PrSc3B4O12 (R32)

PrSc3B4O12 was derived from LaSc3B4O12 (R32) by replacing La by Pr.

Method
PBEsol: plane-wave DFT (VASP), gave the structure
HSE06: hybrid DFT (VASP), at the PBEsol geometry
MACE-MPA-0+D3(BJ): machine-learned potential, relaxed for itself

Computing times, on virtual CPUs of a shared server
Method | k-points | One run
PBEsol (VASP) | 4×4×4 | 11 min on 12 CPUs
HSE06 (VASP) | 2×2×2 | 13 min on 12 CPUs
MACE-MPA-0+D3(BJ) | n/a | under 1 s on 1 CPU
One run is the wall time to compute the 20-atom cell from scratch, at fixed geometry with those k-points, plus any analysis of its bands, orbitals and charges, which differs between methods.

PBEsol: Without U the 4f levels lie too near the Fermi level. HSE06: An open 4f shell can settle in one of several states. The spins were started parallel, and another order may lie lower.

Structure
data_PrSc3B4O12
_symmetry_space_group_name_H-M 'R32'
_symmetry_Int_Tables_number 155
_cell_length_a 9.803
_cell_length_b 9.803
_cell_length_c 7.901
_cell_angle_alpha 90
_cell_angle_beta 90
_cell_angle_gamma 120
loop_
_atom_site_label
_atom_site_fract_x
_atom_site_fract_y
_atom_site_fract_z
B1 0 0 0
B2 0 0.5484 0
O1 0 0.141 0
O2 0 0.4077 0
O3 0.2097 0.1904 0.3196
Sc1 0 0.4525 0.5
Pr1 0 0 0.5

Pr has 6 O at 2.43 Å; Sc has 6 O at 2.06 to 2.12 Å; B has 3 O at 1.38 Å.

Properties
Property | PBEsol | HSE06 | MACE-MPA-0+D3(BJ)
Band gap (eV) | 0.22 | 5.13 | n/a
Formation energy (eV/atom) | −3.103 | n/a | −3.244
Spin moment per atom (μB) | 0.10 | 0.10 | n/a
Volume per atom (Å³) | 10.96 | n/a | 11.15
Bulk modulus (GPa) | n/a | n/a | 143

The PBEsol gap is so narrow that the bands may be crossed or inverted.

Stability
At 0 K, MACE-MPA-0+D3(BJ) finds a vibration that is very soft or unstable.